Relaxed structures: ZnAl2O4

In ZnAl2O4, every Al atom was replaced by Ga or In. Each began in the structure of ZnAl2O4, and the atoms and the lattice relaxed within its symmetry.

ZnIn2O4 (Fd-3m), relaxed in PBEsol (VASP):
{"group": "Fd-3m", "origin": 2, "cell": {"a": 8.934}, "sites": [["In", "16d", 0, 0, 0.5], ["O", "32e", 0.0057, 0.0057, 0.7443], ["Zn", "8a", 0.125, 0.125, 0.125]]}

ZnGa2O4 (Fd-3m), held on the lattice of ZnAl2O4, relaxed in PBEsol (VASP):
{"group": "Fd-3m", "origin": 2, "cell": {"a": 8.098}, "sites": [["Ga", "16d", 0, 0, 0.5], ["O", "32e", 0.0104, 0.0104, 0.7396], ["Zn", "8a", 0.125, 0.125, 0.125]]}
